Relaxed structures: NiCo2S4

In NiCo2S4, one Co atom in 8 was replaced by Mg, Si or Pb. All runs used one cell of 28 atoms, in which the atoms and the lattice relaxed.

NiCo2S4 (I41/amd), relaxed in PBE:
{"group": "I4_1/amd", "origin": 2, "cell": {"a": 6.609, "c": 9.332}, "sites": [["Co", "8c", 0, 0, 0], ["Ni", "4b", 0, 0.25, 0.375], ["S", "16h", 0, 0.019, 0.759]]}

Mg substituting for Co in NiCo2S4 (I41/amd), 1 in 8, relaxed in PBE:
{"group": "P2/m", "cell": {"a": 6.701, "b": 6.675, "c": 9.419, "beta": 90.22}, "sites": [["Co", "1d", 0.5, 0, 0], ["Co", "1f", 0, 0.5, 0.5], ["Co", "1h", 0.5, 0.5, 0.5], ["Co", "4o", 0.2493, 0.2501, 0.7487], ["Mg", "1a", 0, 0, 0], ["Ni", "2m", 0.2574, 0, 0.3783], ["Ni", "2n", 0.2541, 0.5, 0.1298], ["S", "2m", 0.0228, 0, 0.7366], ["S", "2m", 0.4781, 0, 0.7576], ["S", "2n", 0.0177, 0.5, 0.7393], ["S", "2n", 0.4773, 0.5, 0.7359], ["S", "4o", 0.2525, 0.2732, 0.5088], ["S", "4o", 0.2691, 0.2461, 0.9872]]}

Mg substituting for Co in NiCo2S4 (I41/amd), 1 in 8, relaxed in r2SCAN:
{"group": "P2/m", "cell": {"a": 6.681, "b": 6.644, "c": 9.361, "beta": 90.44}, "sites": [["Co", "1d", 0.5, 0, 0], ["Co", "1f", 0, 0.5, 0.5], ["Co", "1h", 0.5, 0.5, 0.5], ["Co", "4o", 0.2508, 0.2502, 0.7477], ["Mg", "1a", 0, 0, 0], ["Ni", "2m", 0.2551, 0, 0.377], ["Ni", "2n", 0.2524, 0.5, 0.1282], ["S", "2m", 0.0247, 0, 0.736], ["S", "2m", 0.479, 0, 0.7564], ["S", "2n", 0.0184, 0.5, 0.7395], ["S", "2n", 0.4793, 0.5, 0.7365], ["S", "4o", 0.2525, 0.2731, 0.507], ["S", "4o", 0.2687, 0.2458, 0.9868]]}

Si substituting for Co in NiCo2S4 (I41/amd), 1 in 8, relaxed in PBE:
{"group": "P2/m", "cell": {"a": 6.629, "b": 6.644, "c": 9.378, "beta": 90.21}, "sites": [["Co", "1a", 0, 0, 0], ["Co", "1f", 0, 0.5, 0.5], ["Co", "1h", 0.5, 0.5, 0.5], ["Co", "4o", 0.2495, 0.2507, 0.7485], ["Ni", "2m", 0.2455, 0, 0.377], ["Ni", "2n", 0.2516, 0.5, 0.1298], ["S", "2m", 0.0196, 0, 0.7586], ["S", "2m", 0.4803, 0, 0.7544], ["S", "2n", 0.0197, 0.5, 0.7397], ["S", "2n", 0.4792, 0.5, 0.7393], ["S", "4o", 0.2456, 0.2337, 0.9906], ["S", "4o", 0.2491, 0.2693, 0.5096], ["Si", "1d", 0.5, 0, 0]]}

Si substituting for Co in NiCo2S4 (I41/amd), 1 in 8, relaxed in r2SCAN:
{"group": "P2/m", "cell": {"a": 6.601, "b": 6.612, "c": 9.332, "beta": 90.16}, "sites": [["Co", "1a", 0, 0, 0], ["Co", "1f", 0, 0.5, 0.5], ["Co", "1h", 0.5, 0.5, 0.5], ["Co", "4o", 0.2495, 0.2504, 0.7486], ["Ni", "2m", 0.2459, 0, 0.3768], ["Ni", "2n", 0.2519, 0.5, 0.1293], ["S", "2m", 0.0187, 0, 0.7582], ["S", "2m", 0.4809, 0, 0.7544], ["S", "2n", 0.0187, 0.5, 0.7399], ["S", "2n", 0.4798, 0.5, 0.7397], ["S", "4o", 0.2462, 0.2341, 0.9909], ["S", "4o", 0.2492, 0.2687, 0.5091], ["Si", "1d", 0.5, 0, 0]]}

Pb substituting for Co in NiCo2S4 (I41/amd), 1 in 8, relaxed in PBE:
{"group": "P2/m", "cell": {"a": 6.815, "b": 6.691, "c": 9.5, "beta": 91.79}, "sites": [["Co", "1d", 0.5, 0, 0], ["Co", "1f", 0, 0.5, 0.5], ["Co", "1h", 0.5, 0.5, 0.5], ["Co", "4o", 0.2582, 0.2533, 0.7431], ["Ni", "2m", 0.2554, 0, 0.377], ["Ni", "2n", 0.245, 0.5, 0.1317], ["Pb", "1a", 0, 0, 0], ["S", "2m", 0.0373, 0, 0.7224], ["S", "2m", 0.4835, 0, 0.7557], ["S", "2n", 0.0224, 0.5, 0.7377], ["S", "2n", 0.4841, 0.5, 0.7328], ["S", "4o", 0.2539, 0.2758, 0.5062], ["S", "4o", 0.2853, 0.2558, 0.9815]]}

Pb substituting for Co in NiCo2S4 (I41/amd), 1 in 8, relaxed in r2SCAN:
{"group": "P2/m", "cell": {"a": 6.787, "b": 6.663, "c": 9.439, "beta": 91.66}, "sites": [["Co", "1d", 0.5, 0, 0], ["Co", "1f", 0, 0.5, 0.5], ["Co", "1h", 0.5, 0.5, 0.5], ["Co", "4o", 0.2594, 0.2524, 0.7427], ["Ni", "2m", 0.2535, 0, 0.3763], ["Ni", "2n", 0.2448, 0.5, 0.1309], ["Pb", "1a", 0, 0, 0], ["S", "2m", 0.0366, 0, 0.7236], ["S", "2m", 0.4844, 0, 0.7545], ["S", "2n", 0.0232, 0.5, 0.7381], ["S", "2n", 0.4852, 0.5, 0.7338], ["S", "4o", 0.2536, 0.2752, 0.5051], ["S", "4o", 0.2832, 0.2547, 0.9826]]}
